Orthorhombic TaMn3Cr2 from first principles

TaMn3Cr2 was modelled from VCr5 (Cmmm) by replacing V by Ta, then replacing 60% of the Cr by Mn in an ordered pattern.

How was it computed?
We optimised the atoms and lattice with plane-wave PBEsol in our DFT code, keeping the symmetry. For comparison we relaxed it with the machine-learned potential PET-OMat-S.

Computing times, on virtual CPUs of a shared AMD EPYC server
Method | k-points | One run
PBEsol (our DFT code) | 10×10×13 | 3.1 min on 2 CPUs
r2SCAN (our DFT code) | 10×10×13 | 2.8 min on 2 CPUs
PET-OMat-S | n/a | under 1 s on 1 CPU
PBEsol+DMFT (w2dynamics) | 14×10×10 | not given
One run is the wall time to compute the 6-atom cell from scratch, at fixed geometry with those k-points, plus any analysis of its bands, orbitals and charges, which differs between methods. DMFT's k-points and times are for primitive cells, which can have fewer atoms, and one run covers its bands and all the iterations of its loop.

The formation energy's elemental references include antiferromagnetic fcc Mn. The spins were started parallel, and another order may lie lower.

Where are the atoms?
The crystal is orthorhombic, Cmmm (No. 65), with a = 4.056 Å, b = 12.129 Å, c = 2.895 Å. Its sites are Ta 2a (0, 0, 0); Mn 2c (0, 1/2, 1/2), 4j (0, 0.1737, 1/2); Cr 4i (0, 0.3282, 0).

What does the calculation predict?
Property | Method and value
Formation energy (eV/atom) | PBEsol gives 0.014, PET-OMat-S gives 0.005
Spin moment per atom (μB) | PBEsol gives 0.11
Volume per atom (Å³) | PBEsol gives 11.87, PET-OMat-S gives 12.33
Bulk modulus (GPa) | PET-OMat-S gives 178

It has no band gap in PBEsol, and the states at the Fermi level are mainly Cr d and Mn d. In VASP, PBEsol converged to another spin state. The hybrid HSE06 in our DFT code has no result, as its electronic state failed the program's own checks. The hybrid HSE12s in our DFT code has no result, as its electronic state failed the program's own checks. Dynamical mean-field theory (PBEsol+DMFT in w2dynamics; U = 4.5 eV and J = 0.7 eV on Cr d; U = 6 eV and J = 0.76 eV on Mn d) describes the paramagnet at 600 K. Such results depend on U and J. The paramagnet is a Fermi liquid. It has a mass enhancement of 1.5 and no large unscreened d moment.

What is known of its stability?
At 0 K, PET-OMat-S finds no imaginary vibration in a supercell of 12 atoms. Its PBEsol energy of mixing from TaCr5 and TaMn5 in the Cmmm structure is −30 meV/atom.